Relaxed structures: MnGa

In MnGa at 3 GPa, every Mn atom was replaced by Ti, Mo or Ru. Each began in the structure of MnGa, and the atoms and the lattice relaxed at 3 GPa within its symmetry.

MnGa (P4/mmm), at 3 GPa, spin-polarized, relaxed in PBE (Quantum ESPRESSO):
{"group": "P4/mmm", "cell": {"a": 2.691, "c": 3.62}, "sites": [["Ga", "1a", 0, 0, 0], ["Mn", "1d", 0.5, 0.5, 0.5]]}

TiGa (P4/mmm), at 3 GPa, relaxed in PBE (Quantum ESPRESSO):
{"group": "P4/mmm", "cell": {"a": 2.792, "c": 3.94}, "sites": [["Ga", "1a", 0, 0, 0], ["Ti", "1d", 0.5, 0.5, 0.5]]}

MoGa (P4/mmm), at 3 GPa, relaxed in PBE (Quantum ESPRESSO):
{"group": "P4/mmm", "cell": {"a": 2.715, "c": 4.1}, "sites": [["Ga", "1a", 0, 0, 0], ["Mo", "1d", 0.5, 0.5, 0.5]]}

RuGa (P4/mmm), at 3 GPa, relaxed in PBE (Quantum ESPRESSO):
{"group": "P4/mmm", "cell": {"a": 3.012, "c": 3.016}, "sites": [["Ga", "1a", 0, 0, 0], ["Ru", "1d", 0.5, 0.5, 0.5]]}
